Relaxed structures: ScN

In ScN, one Sc atom in 16 was replaced by Li, La or Lu. All runs used one cell of 32 atoms, in which the atoms and the lattice relaxed.

ScN (Fm-3m), relaxed in r2SCAN+D3(BJ)-ATM (our DFT code):
{"group": "Fm-3m", "cell": {"a": 4.487}, "sites": [["N", "4b", 0, 0, 0.5], ["Sc", "4a", 0, 0, 0]]}

ScN (Fm-3m), relaxed in HISS+SOC (our DFT code):
{"group": "Fm-3m", "cell": {"a": 4.481}, "sites": [["N", "4b", 0, 0, 0.5], ["Sc", "4a", 0, 0, 0]]}

Li substituting for Sc in ScN (Fm-3m), 1 in 16, relaxed in r2SCAN (our DFT code):
{"group": "Im-3m", "cell": {"a": 8.985}, "sites": [["Li", "2a", 0, 0, 0], ["N", "8c", 0.25, 0.25, 0.25], ["N", "12d", 0, 0.25, 0.5], ["N", "12e", 0, 0, 0.2586], ["Sc", "6b", 0, 0, 0.5], ["Sc", "24h", 0, 0.2475, 0.2475]]}

Li substituting for Sc in ScN (Fm-3m), 1 in 16, relaxed in PBEsol (our DFT code):
{"group": "Im-3m", "cell": {"a": 8.922}, "sites": [["Li", "2a", 0, 0, 0], ["N", "8c", 0.25, 0.25, 0.25], ["N", "12d", 0, 0.25, 0.5], ["N", "12e", 0, 0, 0.2585], ["Sc", "6b", 0, 0, 0.5], ["Sc", "24h", 0, 0.2476, 0.2476]]}

Li substituting for Sc in ScN (Fm-3m), 1 in 16, relaxed in r2SCAN+D3(BJ)-ATM (our DFT code):
{"group": "Im-3m", "cell": {"a": 8.962}, "sites": [["Li", "2a", 0, 0, 0], ["N", "8c", 0.25, 0.25, 0.25], ["N", "12d", 0, 0.25, 0.5], ["N", "12e", 0, 0, 0.2583], ["Sc", "6b", 0, 0, 0.5], ["Sc", "24h", 0, 0.2474, 0.2474]]}

Li substituting for Sc in ScN (Fm-3m), 1 in 16, relaxed in HSE06 (VASP):
{"group": "Im-3m", "cell": {"a": 8.984}, "sites": [["Li", "2a", 0, 0, 0], ["N", "8c", 0.25, 0.25, 0.25], ["N", "12d", 0, 0.25, 0.5], ["N", "12e", 0, 0, 0.2585], ["Sc", "6b", 0, 0, 0.5], ["Sc", "24h", 0, 0.2477, 0.2477]]}

La substituting for Sc in ScN (Fm-3m), 1 in 16, relaxed in r2SCAN (our DFT code):
{"group": "Im-3m", "cell": {"a": 9.122}, "sites": [["La", "2a", 0, 0, 0], ["N", "8c", 0.25, 0.25, 0.25], ["N", "12d", 0, 0.25, 0.5], ["N", "12e", 0, 0, 0.2645], ["Sc", "6b", 0, 0, 0.5], ["Sc", "24h", 0, 0.2535, 0.2535]]}

La substituting for Sc in ScN (Fm-3m), 1 in 16, relaxed in PBEsol (our DFT code):
{"group": "Im-3m", "cell": {"a": 9.056}, "sites": [["La", "2a", 0, 0, 0], ["N", "8c", 0.25, 0.25, 0.25], ["N", "12d", 0, 0.25, 0.5], ["N", "12e", 0, 0, 0.2643], ["Sc", "6b", 0, 0, 0.5], ["Sc", "24h", 0, 0.2535, 0.2535]]}

La substituting for Sc in ScN (Fm-3m), 1 in 16, relaxed in LDA (Quantum ESPRESSO):
{"group": "Im-3m", "cell": {"a": 8.982}, "sites": [["La", "2a", 0, 0, 0], ["N", "8c", 0.25, 0.25, 0.25], ["N", "12d", 0, 0.25, 0.5], ["N", "12e", 0, 0, 0.2646], ["Sc", "6b", 0, 0, 0.5], ["Sc", "24h", 0, 0.2535, 0.2535]]}

La substituting for Sc in ScN (Fm-3m), 1 in 16, relaxed in r2SCAN+D3(BJ)-ATM (our DFT code):
{"group": "Im-3m", "cell": {"a": 9.099}, "sites": [["La", "2a", 0, 0, 0], ["N", "8c", 0.25, 0.25, 0.25], ["N", "12d", 0, 0.25, 0.5], ["N", "12e", 0, 0, 0.2645], ["Sc", "6b", 0, 0, 0.5], ["Sc", "24h", 0, 0.2535, 0.2535]]}

La substituting for Sc in ScN (Fm-3m), 1 in 16, relaxed in HSE06 (our DFT code):
{"group": "Im-3m", "cell": {"a": 9.102}, "sites": [["La", "2a", 0, 0, 0], ["N", "8c", 0.25, 0.25, 0.25], ["N", "12d", 0, 0.25, 0.5], ["N", "12e", 0, 0, 0.2643], ["Sc", "6b", 0, 0, 0.5], ["Sc", "24h", 0, 0.2535, 0.2535]]}

La substituting for Sc in ScN (Fm-3m), 1 in 16, relaxed in HISS+SOC (our DFT code):
{"group": "Im-3m", "cell": {"a": 9.087}, "sites": [["La", "2a", 0, 0, 0], ["N", "8c", 0.25, 0.25, 0.25], ["N", "12d", 0, 0.25, 0.5], ["N", "12e", 0, 0, 0.2645], ["Sc", "6b", 0, 0, 0.5], ["Sc", "24h", 0, 0.2535, 0.2535]]}

Lu substituting for Sc in ScN (Fm-3m), 1 in 16, relaxed in r2SCAN (our DFT code):
{"group": "Im-3m", "cell": {"a": 9.028}, "sites": [["Lu", "2a", 0, 0, 0], ["N", "8c", 0.25, 0.25, 0.25], ["N", "12d", 0, 0.25, 0.5], ["N", "12e", 0, 0, 0.2539], ["Sc", "6b", 0, 0, 0.5], ["Sc", "24h", 0, 0.251, 0.251]]}

Lu substituting for Sc in ScN (Fm-3m), 1 in 16, relaxed in PBEsol (our DFT code):
{"group": "Im-3m", "cell": {"a": 8.964}, "sites": [["Lu", "2a", 0, 0, 0], ["N", "8c", 0.25, 0.25, 0.25], ["N", "12d", 0, 0.25, 0.5], ["N", "12e", 0, 0, 0.2539], ["Sc", "6b", 0, 0, 0.5], ["Sc", "24h", 0, 0.251, 0.251]]}

Lu substituting for Sc in ScN (Fm-3m), 1 in 16, relaxed in r2SCAN+D3(BJ)-ATM (our DFT code):
{"group": "Im-3m", "cell": {"a": 9.006}, "sites": [["Lu", "2a", 0, 0, 0], ["N", "8c", 0.25, 0.25, 0.25], ["N", "12d", 0, 0.25, 0.5], ["N", "12e", 0, 0, 0.2539], ["Sc", "6b", 0, 0, 0.5], ["Sc", "24h", 0, 0.251, 0.251]]}

Lu substituting for Sc in ScN (Fm-3m), 1 in 16, relaxed in HSE06 (our DFT code):
{"group": "Im-3m", "cell": {"a": 9.013}, "sites": [["Lu", "2a", 0, 0, 0], ["N", "8c", 0.25, 0.25, 0.25], ["N", "12d", 0, 0.25, 0.5], ["N", "12e", 0, 0, 0.2546], ["Sc", "6b", 0, 0, 0.5], ["Sc", "24h", 0, 0.2511, 0.2511]]}

Lu substituting for Sc in ScN (Fm-3m), 1 in 16, relaxed in HISS+SOC (our DFT code):
{"group": "Im-3m", "cell": {"a": 8.998}, "sites": [["Lu", "2a", 0, 0, 0], ["N", "8c", 0.25, 0.25, 0.25], ["N", "12d", 0, 0.25, 0.5], ["N", "12e", 0, 0, 0.2545], ["Sc", "6b", 0, 0, 0.5], ["Sc", "24h", 0, 0.2511, 0.2511]]}
